Computed properties of Si3GeS4Se4 (P1)

This crystal was modelled from GeSSe (I212121; itself made from GeSe2 by substitution) by rearranging the S and Se atoms into a pattern of space group Pc, then replacing 75% of the Ge by Si in an ordered pattern.

GPAW relaxed the cell in LDA, with GPAW's LDA PAW data sets, plane waves to 400 eV, Gaussian smearing of 0.02 eV. That geometry also served for the hybrid PBE0@PBE (GPAW). A copy was also relaxed with the machine-learned potential PET-OMAD-S+D3(BJ).

Computing times, on virtual CPUs of a shared server
Method | k-points | One run
LDA (GPAW) | 4×4×3 | 1.8 min on 2 CPUs
mBJ (VASP) | 4×4×3 | not given
PBE0@PBE (GPAW) | 2×2×2 | 68 s on 2 CPUs
PET-OMAD-S+D3(BJ) | n/a | under 1 s on 1 CPU
One run is the wall time to compute the 12-atom cell from scratch, at fixed geometry with those k-points, plus any analysis of its bands, orbitals and charges, which differs between methods.

The formation energy's elemental references include the S8 molecule.

The crystal is triclinic (P1). Its primitive cell in extended XYZ format, in Å:
12
Lattice="-2.7644 2.7648 -4.4778 2.7746 -2.7744 -4.4902 -5.5284 -5.5286 0.0003" pbc="T T T"
S -4.229 -2.746 -2.131
S -1.307 -0.036 -2.249
S -4.064 -5.437 -4.456
S -1.383 -2.91 -4.487
Se -1.388 0.019 -6.78
Se -4.124 -2.799 -6.693
Se -4.162 0 -4.524
Se -6.945 -2.71 -4.526
Ge -5.509 -4.136 -3.338
Si -0.02 -4.158 -3.401
Si -2.73 -4.183 -5.553
Si -0.023 -1.359 -1.18

At 0 K, PET-OMAD-S+D3(BJ) finds no imaginary vibration in a supercell of 48 atoms. Its LDA energy of mixing from GeSSe and SiSSe in the Pc structure is +5 meV/atom.

Property | LDA | PBE0@PBE | PET-OMAD-S+D3(BJ)
Band gap (eV) | 1.61 | 3.39 | n/a
Formation energy (eV/atom) | −0.485 | n/a | −0.495
Volume per atom (Å³) | 22.89 | n/a | 22.10
Bulk modulus (GPa) | n/a | n/a | 27

In LDA the gap is indirect; the valence edge is mainly Se p; the conduction edge is mainly S p and Ge s.